HfTa2Ge2 (P4/mbm)

The starting structure is a calculated one from the Alexandria database (agm002979892).

We optimised the atoms and lattice with plane-wave r2SCAN in our DFT code, keeping the symmetry. For comparison we relaxed it with PBEsol (our DFT code) and the machine-learned potential MACE-MPA-0.

Computing times, on virtual CPUs of a shared Intel Xeon server
Method | k-points | One run
r2SCAN (our DFT code) | 5×5×9 | 88 s on 1 CPU
r2SCAN (VASP) | 5×5×9 | not given
PBEsol (our DFT code) | 5×5×9 | 50 s on 1 CPU
r2SCAN+SOC (our DFT code) | 5×5×9 | 2.6 min on 2 CPUs
HSE06 (our DFT code) | 5×5×9 | 1.9 min on 8 CPUs
MACE-MPA-0 | n/a | under 1 s on 1 CPU
One run is the wall time to compute the 10-atom cell from scratch, at fixed geometry with those k-points, plus any analysis of its bands, orbitals and charges, which differs between methods.

The density of states is a broadened average over interpolated bands, and can be 20% or more from the value at the Fermi level itself.

data_HfTa2Ge2
_symmetry_space_group_name_H-M 'P4/mbm'
_symmetry_Int_Tables_number 127
_cell_length_a 6.953
_cell_length_b 6.953
_cell_length_c 3.533
_cell_angle_alpha 90
_cell_angle_beta 90
_cell_angle_gamma 90
loop_
_atom_site_label
_atom_site_fract_x
_atom_site_fract_y
_atom_site_fract_z
Ge1 0.1315 0.3685 0
Hf1 0 0 0
Ta1 0.3332 0.1668 0.5

Property | r2SCAN | PBEsol | MACE-MPA-0
Formation energy (eV/atom) | −0.466 | −0.490 | −0.393
Volume per atom (Å³) | 17.08 | 16.82 | 17.23
Bulk modulus (GPa) | n/a | 186 | 181
Density of states at E_F (states/eV per atom) | 0.22 | 0.26 | n/a
Shear modulus (GPa) | n/a | 108 | 83
Debye temperature from elasticity (K) | n/a | 365 | 324
Highest phonon at Γ (cm⁻¹) | n/a | 277 | 218

It has no band gap in r2SCAN, and the states at the Fermi level are mainly Ta d and Hf d. It has none in HSE06 either.

At 0 K, PBEsol finds no imaginary vibration at the zone centre.